Sn5Se6 (C2/m)

The starting structure is a calculated one from the Alexandria database (agm003292779).

The geometry is from r2SCAN (our DFT code, 500 eV cutoff) under symmetry constraints. Values from PBEsol (our DFT code), the machine-learned potential PET-OMAD-S and the hybrid HSE06 (our DFT code) follow a separate relaxation.

Computing times, on virtual CPUs of a shared AMD EPYC server
Method | k-points | One run
r2SCAN (our DFT code) | 5×5×4 | 91 s on 1 CPU
r2SCAN (VASP) | 5×5×4 | not given
PBEsol (our DFT code) | 5×5×4 | 46 s on 1 CPU
mBEEF (VASP) | 5×5×4 | not given
LAK (VASP) | 5×5×4 | not given
HSE06 (our DFT code) | 5×5×4 | 60 s on 8 CPUs
PET-OMAD-S | n/a | under 1 s on 1 CPU
One run is the wall time to compute the 11-atom cell from scratch, at fixed geometry with those k-points, plus any analysis of its bands, orbitals and charges, which differs between methods.

HSE06 tends to make a metal's bands too wide and its moments too large, so a GGA is often nearer to measurement. The density of states is a broadened average over interpolated bands, and can be 20% or more from the value at the Fermi level itself.

{"space_group": "C2/m (No. 12)", "abc_angstrom": [7.19, 12.415, 7.21], "angles": [90, 108.89, 90], "sites": [["Se", "4i", 0.2379, 0, 0.7396], ["Se", "8j", 0.2414, 0.1701, 0.2438], ["Sn", "2a", 0, 0, 0], ["Sn", "4g", 0, 0.331, 0], ["Sn", "4h", 0, 0.1622, 0.5]]}

At 0 K, PBEsol finds no imaginary vibration at the zone centre.

Property | r2SCAN | PBEsol | PET-OMAD-S | HSE06
Formation energy (eV/atom) | −0.402 | −0.412 | −0.419 | −0.364
Bulk modulus (GPa) | n/a | 44 | 37 | 35
Density of states within 0.4 eV of E_F (states/eV per atom) | 0.38 | 0.41 | n/a | 0.34
Shear modulus (GPa) | n/a | 20 | 14 | 19